Relaxed structures: Pb6S5Te

In Pb6S5Te, every Pb atom was replaced by Ge, Sn or Ba. Each began in the structure of Pb6S5Te, and the atoms and the lattice relaxed within its symmetry.

Pb6S5Te (C2/m), relaxed in r2SCAN:
{"group": "C2/m", "cell": {"a": 7.424, "b": 12.927, "c": 7.44, "beta": 109.73}, "sites": [["Pb", "4i", 0.2406, 0.5, 0.2651], ["Pb", "8j", 0.2385, 0.3249, 0.7456], ["S", "2d", 0, 0.5, 0.5], ["S", "4g", 0, 0.329, 0], ["S", "4h", 0, 0.1589, 0.5], ["Te", "2a", 0, 0, 0]]}

Ge6S5Te (C2/m), unstable to distortion according to a learned potential, relaxed in PBEsol:
{"group": "C2/m", "cell": {"a": 6.639, "b": 11.629, "c": 6.668, "beta": 109.79}, "sites": [["Ge", "4i", 0.2442, 0.5, 0.2712], ["Ge", "8j", 0.2387, 0.3244, 0.747], ["S", "2d", 0, 0.5, 0.5], ["S", "4g", 0, 0.3283, 0], ["S", "4h", 0, 0.1573, 0.5], ["Te", "2a", 0, 0, 0]]}

Sn6S5Te (C2/m), unstable to distortion according to a learned potential, relaxed in PBEsol:
{"group": "C2/m", "cell": {"a": 7.108, "b": 12.487, "c": 7.147, "beta": 110.02}, "sites": [["S", "2d", 0, 0.5, 0.5], ["S", "4g", 0, 0.3273, 0], ["S", "4h", 0, 0.1555, 0.5], ["Sn", "4i", 0.2394, 0.5, 0.265], ["Sn", "8j", 0.2376, 0.3245, 0.7436], ["Te", "2a", 0, 0, 0]]}

Ba6S5Te (C2/m), relaxed in PBEsol:
{"group": "C2/m", "cell": {"a": 7.89, "b": 13.658, "c": 7.879, "beta": 109.55}, "sites": [["Ba", "4i", 0.2386, 0.5, 0.2601], ["Ba", "8j", 0.2395, 0.3254, 0.7443], ["S", "2d", 0, 0.5, 0.5], ["S", "4g", 0, 0.3329, 0], ["S", "4h", 0, 0.164, 0.5], ["Te", "2a", 0, 0, 0]]}

Sn6S5Te (C2/m), held on the lattice of Pb6S5Te, relaxed in r2SCAN:
{"group": "C2/m", "cell": {"a": 7.423, "b": 12.931, "c": 7.44, "beta": 109.73}, "sites": [["S", "2d", 0, 0.5, 0.5], ["S", "4g", 0, 0.3106, 0], ["S", "4h", 0, 0.1484, 0.5], ["Sn", "4i", 0.2425, 0, 0.7029], ["Sn", "8j", 0.2391, 0.3264, 0.7611], ["Te", "2a", 0, 0, 0]]}

Sn6S5Te (C2/m), held on the lattice of Pb6S5Te, relaxed in PBEsol:
{"group": "C2/m", "cell": {"a": 7.336, "b": 12.757, "c": 7.345, "beta": 109.72}, "sites": [["S", "2d", 0, 0.5, 0.5], ["S", "4g", 0, 0.3205, 0], ["S", "4h", 0, 0.1537, 0.5], ["Sn", "4i", 0.2495, 0, 0.718], ["Sn", "8j", 0.2375, 0.3248, 0.7526], ["Te", "2a", 0, 0, 0]]}
